Relaxed structures: Ni3Bi2Se2

One point defect at a time was put into Ni3Bi2Se2: Ni vacancy; Se vacancy; Ni-on-Se antisite. The perfect cell has 28 atoms. Its lattice was held, and the atoms relaxed.

A neutral Ni vacancy in Ni3Bi2Se2 (I213), 28-atom cell, relaxed in r2SCAN:
27
Lattice="0 8.1546 0 0 0 8.1546 8.1546 0 0" pbc="T T T"
Se 4.342 0.003 0.267
Se 3.813 4.074 0.267
Bi 1.832 1.902 1.89
Bi 6.323 2.175 1.89
Ni 0.133 4.141 2.073
Bi 6.138 6.043 2.097
Bi 2.016 6.189 2.097
Ni 8.021 8.091 2.073
Se 4.255 0.237 3.866
Se 3.899 3.841 3.866
Ni 4.077 6.116 3.938
Ni 1.974 0.108 4.066
Ni 6.181 3.969 4.066
Ni 0 6.116 4.195
Se 7.877 0.218 4.323
Se 0.278 3.86 4.323
Bi 5.983 6.024 6.032
Bi 2.172 6.208 6.032
Ni 4.238 0.064 6.156
Bi 2.174 1.869 6.197
Bi 5.981 2.208 6.197
Ni 3.917 4.014 6.156
Se 0.194 4.316 7.941
Se 7.961 7.915 7.941
Ni 0 2.039 7.95
Ni 6.07 4.19 8.151
Ni 2.085 8.042 8.151

A neutral Ni vacancy in Ni3Bi2Se2 (I213), 28-atom cell, relaxed in PBEsol:
27
Lattice="0 8.053 0 0 0 8.053 8.053 0 0" pbc="T T T"
Ni 6.013 4.123 0.007
Ni 2.04 7.957 0.007
Se 4.297 0.005 0.278
Se 3.756 4.022 0.278
Bi 1.839 1.91 1.879
Bi 6.214 2.116 1.879
Ni 0.086 4.104 2.055
Bi 6.037 5.993 2.052
Bi 2.016 6.086 2.052
Ni 7.967 7.976 2.055
Se 4.216 0.254 3.79
Se 3.837 3.773 3.79
Ni 1.946 0.081 3.998
Ni 6.107 3.946 3.998
Ni 4.027 6.04 3.955
Ni 0 6.04 4.09
Se 7.759 0.236 4.292
Se 0.294 3.79 4.292
Bi 5.942 5.956 5.972
Bi 2.111 6.124 5.972
Ni 4.174 0.021 6.065
Bi 2.149 1.857 6.115
Bi 5.904 2.17 6.115
Ni 3.879 4.006 6.065
Se 0.225 4.278 7.831
Se 7.828 7.801 7.831
Ni 0 2.013 7.858

A neutral Se vacancy in Ni3Bi2Se2 (I213), 28-atom cell, relaxed in r2SCAN:
{"group": "R3", "cell": {"a": 11.532, "c": 14.124}, "sites": [["Bi", "3a", 0, 0, 0.2645], ["Bi", "3a", 0, 0, 0.7596], ["Bi", "9b", 0.0011, 0.5123, 0.7417], ["Bi", "9b", 0.1619, 0.8094, 0.5846], ["Ni", "9b", 0.0054, 0.7581, 0.7474], ["Ni", "9b", 0.0071, 0.7639, 0.2409], ["Ni", "9b", 0.0691, 0.1514, 0.9173], ["Ni", "9b", 0.0756, 0.1744, 0.4226], ["Se", "3a", 0, 0, 0.526], ["Se", "9b", 0.1432, 0.3453, 0.8292], ["Se", "9b", 0.15, 0.3528, 0.3228]]}

A neutral Se vacancy in Ni3Bi2Se2 (I213), 28-atom cell, relaxed in PBEsol:
{"group": "R3", "cell": {"a": 11.389, "c": 13.948}, "sites": [["Bi", "3a", 0, 0, 0.2605], ["Bi", "3a", 0, 0, 0.7588], ["Bi", "9b", 0.0008, 0.5094, 0.742], ["Bi", "9b", 0.1625, 0.8134, 0.5852], ["Ni", "9b", 0.0026, 0.7546, 0.749], ["Ni", "9b", 0.0054, 0.7601, 0.242], ["Ni", "9b", 0.0707, 0.1524, 0.9186], ["Ni", "9b", 0.0786, 0.1727, 0.4208], ["Se", "3a", 0, 0, 0.5285], ["Se", "9b", 0.1411, 0.3457, 0.828], ["Se", "9b", 0.1483, 0.3542, 0.3216]]}

A neutral Ni-on-Se antisite in Ni3Bi2Se2 (I213), 28-atom cell, relaxed in r2SCAN:
{"group": "R3", "cell": {"a": 11.532, "c": 14.124}, "sites": [["Bi", "3a", 0, 0, 0.257], ["Bi", "3a", 0, 0, 0.7601], ["Bi", "9b", 0.0257, 0.5246, 0.7445], ["Bi", "9b", 0.1596, 0.8135, 0.5761], ["Ni", "3a", 0, 0, 0.063], ["Ni", "9b", 0.0003, 0.7529, 0.2466], ["Ni", "9b", 0.006, 0.7589, 0.7402], ["Ni", "9b", 0.0474, 0.1666, 0.4167], ["Ni", "9b", 0.0635, 0.147, 0.9245], ["Se", "3a", 0, 0, 0.5224], ["Se", "9b", 0.1397, 0.3358, 0.8291], ["Se", "9b", 0.1461, 0.3487, 0.3216]]}

A neutral Ni-on-Se antisite in Ni3Bi2Se2 (I213), 28-atom cell, relaxed in PBEsol:
{"group": "R3", "cell": {"a": 11.389, "c": 13.948}, "sites": [["Bi", "3a", 0, 0, 0.2511], ["Bi", "3a", 0, 0, 0.7573], ["Bi", "9b", 0.0207, 0.5229, 0.7486], ["Bi", "9b", 0.1619, 0.8172, 0.5765], ["Ni", "3a", 0, 0, 0.0603], ["Ni", "9b", 0.0033, 0.7577, 0.7401], ["Ni", "9b", 0.0738, 0.1511, 0.9219], ["Ni", "9b", 0.0824, 0.915, 0.4139], ["Ni", "9b", 0.0857, 0.6721, 0.9217], ["Se", "3a", 0, 0, 0.5249], ["Se", "9b", 0.142, 0.3404, 0.8266], ["Se", "9b", 0.1431, 0.3509, 0.3196]]}
